Relaxed structures: CrFeCoSi

Films of CrFeCoSi with (110) faces were cut to different thicknesses. Each has the bulk's composition, and bare surfaces. The in-plane lattice was held at the bulk's, and all atoms relaxed.

CrFeCoSi (F-43m), spin-polarized, relaxed in PBE (VASP) (doubtful):
{"group": "F-43m", "cell": {"a": 5.642}, "sites": [["Co", "4d", 0.25, 0.25, 0.75], ["Cr", "4c", 0.25, 0.25, 0.25], ["Fe", "4a", 0, 0, 0], ["Si", "4b", 0, 0, 0.5]]}

The (110) surface of CrFeCoSi (F-43m), 4.0 Å film, spin-polarized, relaxed in PBE (VASP):
8
Lattice="5.6424 0 0 0 3.9898 0 0 0 14.9949" pbc="T T F"
Cr 4.292 0 6.384
Si 0.125 1.995 6.453
Fe 2.665 1.995 6.532
Co 1.382 0 6.706
Co 4.203 1.995 8.289
Si 2.946 0 8.542
Fe 5.486 0 8.462
Cr 1.471 1.995 8.611

The (110) surface of CrFeCoSi (F-43m), 6.0 Å film, spin-polarized, relaxed in PBE (VASP) (doubtful):
12
Lattice="5.6424 0 0 0 3.9898 0 0 0 16.9899" pbc="T T F"
Cr 4.233 0 6.372
Si 0.048 1.995 6.439
Fe 2.744 1.995 6.516
Co 1.408 0 6.668
Si 2.912 0 8.495
Fe 5.565 0 8.495
Cr 1.452 1.995 8.495
Co 4.239 1.995 8.495
Co 1.408 0 10.322
Fe 2.744 1.995 10.474
Cr 4.233 0 10.618
Si 0.048 1.995 10.551

The (110) surface of CrFeCoSi (F-43m), 8.0 Å film, spin-polarized, relaxed in PBE (VASP) (doubtful):
16
Lattice="5.6424 0 0 0 3.9898 0 0 0 18.9848" pbc="T T F"
Cr 4.25 0 6.396
Si 0.037 1.995 6.435
Fe 2.752 1.995 6.509
Co 1.39 0 6.632
Si 2.872 0 8.466
Fe 5.61 0 8.514
Cr 1.421 1.995 8.489
Co 4.237 1.995 8.503
Co 1.416 0 10.482
Cr 4.242 0 10.496
Si 0.051 1.995 10.519
Fe 2.789 1.995 10.471
Co 4.211 1.995 12.353
Fe 5.573 0 12.476
Si 2.858 0 12.55
Cr 1.429 1.995 12.588
